Relaxed structures: MgS

In MgS, every S atom was replaced by O or Se. Each began in the structure of MgS, and the atoms and the lattice relaxed within its symmetry.

MgSe (P63mc), held on the lattice of MgS, relaxed in PBE (VASP):
{"group": "P6_3mc", "cell": {"a": 4.036, "c": 13.07}, "sites": [["Mg", "2a", 0, 0, 0.4989], ["Mg", "2b", "1/3", "2/3", 0.2497], ["Se", "2a", 0, 0, 0.1879], ["Se", "2b", "1/3", "2/3", 0.4384]]}
